Crystal record: PtNi4Si10 (Immm)

This crystal was built from CoNi4Si10 (Immm; itself made from NiSi2 by substitution) by replacing Co by Pt.

Method
PBE: plane-wave DFT, gave the structure
PET-OMat-S: machine-learned potential, relaxed for itself
r2SCAN: meta-GGA DFT, relaxed for itself

Computing times, on virtual CPUs of a shared Intel Xeon (Granite Rapids) server
Method | k-points | One run
PBE | 8×8×8 | 2.2 min on 2 CPUs
r2SCAN | 8×8×8 | 3 min on 2 CPUs
PET-OMat-S | n/a | under 1 s on 1 CPU
One run is the wall time to compute the 15-atom cell from scratch, at fixed geometry with those k-points, plus any analysis of its bands, orbitals and charges, which differs between methods.

The density of states is a broadened average over interpolated bands, and can be 20% or more from the value at the Fermi level itself. The properties listed below are for a state with no moment on Ni.

Structure
The crystal is orthorhombic (Immm). Its primitive cell in extended XYZ format, in Å:
15
Lattice="-3.8913 0 0 0 5.5759 0 1.9456 -2.7879 -9.7216" pbc="T T T"
Si 0 1.436 -2.064
Si 0 4.139 -2.064
Si -1.946 4.049 0
Si -1.946 1.527 0
Si -1.946 -1.351 -7.657
Si -1.946 1.351 -7.657
Si 0 1.426 -5.819
Si 0 -1.426 -5.819
Si -1.946 4.214 -3.902
Si -1.946 1.362 -3.902
Pt 0 0 0
Ni -1.946 2.788 -2.004
Ni 0 0 -7.717
Ni -1.946 2.788 -5.782
Ni 0 0 -3.94

Properties
Formation energy (eV/atom): PBE gives −0.358, PET-OMat-S gives −0.358, r2SCAN gives −0.353
Volume per atom (Å³): PBE gives 14.06, PET-OMat-S gives 13.94, r2SCAN gives 13.63
Bulk modulus (GPa): PET-OMat-S gives 150
Density of states within 0.4 eV of E_F (states/eV per atom): PBE gives 0.28, r2SCAN gives 0.24

It has no band gap in PBE, and the states at the Fermi level are mainly Ni d and Si s. The tight-binding model GFN1-xTB has no result, as it relaxes the crystal to another structure.

Stability
At 0 K, PET-OMat-S finds no imaginary vibration in a supercell of 60 atoms.